Co2Ni2SnSi (Pmc21)

This crystal was derived from CoNiSi (Pnma) by making a 1 + 1 superlattice of Si and Sn (010) planes.

Method
We optimised the atoms and lattice with plane-wave PBEsol in VASP, keeping the symmetry. We then ran r2SCAN (VASP) and MS1 (VASP) on the result. For comparison we relaxed it with the machine-learned potential MACE-MPA-0.

Computing times, on virtual CPUs of a shared Intel Xeon server
Method | k-points | One run
PBEsol (VASP) | 8×6×4 | 15 min on 8 CPUs
r2SCAN (VASP) | 8×6×4 | 7.2 min on 12 CPUs
MS1 (VASP) | 8×6×4 | 9.4 min on 12 CPUs
MACE-MPA-0 | n/a | under 1 s on 1 CPU
One run is the wall time to compute the 12-atom cell from scratch, at fixed geometry with those k-points, plus any analysis of its bands, orbitals and charges, which differs between methods.

MS1 is a meta-GGA “made simple”, with one fitted parameter. The density of states is a broadened average over interpolated bands, and can be 20% or more from the value at the Fermi level itself. The spins were started parallel, and another order may lie lower. A review of the runs doubts the density of states, as the average over energy may be far from the value at the Fermi level itself, and can even change the other way.

Structure
data_Co2Ni2SnSi
_symmetry_space_group_name_H-M 'Pmc21'
_symmetry_Int_Tables_number 26
_cell_length_a 3.789
_cell_length_b 7.386
_cell_length_c 5.117
_cell_angle_alpha 90
_cell_angle_beta 90
_cell_angle_gamma 90
loop_
_atom_site_label
_atom_site_fract_x
_atom_site_fract_y
_atom_site_fract_z
Sn1 0.5 0.1433 0.3025
Si1 0 0.6422 0.1909
Co1 0.5 0.468 0.4639
Co2 0 0.0365 0.581
Ni1 0.5 0.2083 0.8202
Ni2 0 0.3385 0.1414

Stability
At 0 K, MACE-MPA-0 finds no imaginary vibration in a supercell of 48 atoms.

Properties
Property | Method and value
Formation energy (eV/atom) | PBEsol gives −0.269, MACE-MPA-0 gives −0.211
Spin moment per atom (μB) | PBEsol gives 0.01, r2SCAN gives 0.43, MS1 gives 0.43
Volume per atom (Å³) | PBEsol gives 11.93, MACE-MPA-0 gives 12.32
Bulk modulus (GPa) | MACE-MPA-0 gives 166
Density of states within 0.4 eV of E_F (states/eV per atom) | PBEsol gives 0.98, r2SCAN gives 0.52, MS1 gives 0.38

It has no band gap in PBEsol, and the states at the Fermi level are mainly Co d and Ni d. r2SCAN-L in the program VASP has no result, as it failed a test of convergence.